Bi2Mn2O3Se2 (I4/mmm)

Bi2Mn2O3Se2 was modelled from La2Mn2O3Se2 (I4/mmm) by replacing La by Bi.

How was it computed?
PBE: plane-wave DFT, gave the structure
MACE-MPA-0: machine-learned potential, relaxed for itself
r2SCAN: meta-GGA DFT, at the PBE geometry

Computing times, on virtual CPUs of a shared Intel Xeon (Granite Rapids) server
Method | k-points | One run
PBE | 8×8×8 | 4.2 min on 2 CPUs
r2SCAN | 8×8×8 | 2.6 min on 2 CPUs
HSE06 | 4×4×4 | 1.8 min on 6 CPUs
MACE-MPA-0 | n/a | under 1 s on 1 CPU
One run is the wall time to compute the 9-atom cell from scratch, at fixed geometry with those k-points, plus any analysis of its bands, orbitals and charges, which differs between methods.

The formation energy's elemental references include antiferromagnetic fcc Mn. Bulk Bi2Mn2O3Se2 was computed with parallel spins. At its relaxed geometry under PBE, the lower of two antiparallel starts ends about 260 meV per magnetic atom lower, so the moment, gap and stability given are not the ground state's. A review of the runs doubts the band gap and spin moment per atom from r2SCAN, as the result may owe much to the strain of another method's geometry.

Where are the atoms?
The crystal is tetragonal (I4/mmm). Its primitive cell in JSON:
{"lattice_angstrom": [[0.0, -4.0258, 0.0], [-4.0258, 0.0, 0.0], [2.0129, -2.0129, -9.689]], "species": ["O", "O", "O", "Mn", "Mn", "Se", "Se", "Bi", "Bi"], "fractional": [[0.0, 0.0, 0.0], [0.25, 0.25, 0.5], [0.75, 0.75, 0.5], [0.0, 0.5, 0.0], [0.5, 0.0, 0.0], [0.4032, 0.5968, 0.1936], [0.5968, 0.4032, 0.8064], [0.814, 0.186, 0.372], [0.186, 0.814, 0.628]]}

What is known of its stability?
At 0 K, MACE-MPA-0 finds no imaginary vibration in a supercell of 36 atoms.

What does the calculation predict?
Formation energy (eV/atom): PBE gives −0.881
Spin moment per atom (μB): PBE gives 1.00, r2SCAN gives 1.11
Volume per atom (Å³): PBE gives 17.45, MACE-MPA-0 gives 18.04
Bulk modulus (GPa): MACE-MPA-0 gives 78

It has no band gap in PBE, and the states at the Fermi level are mainly Mn d.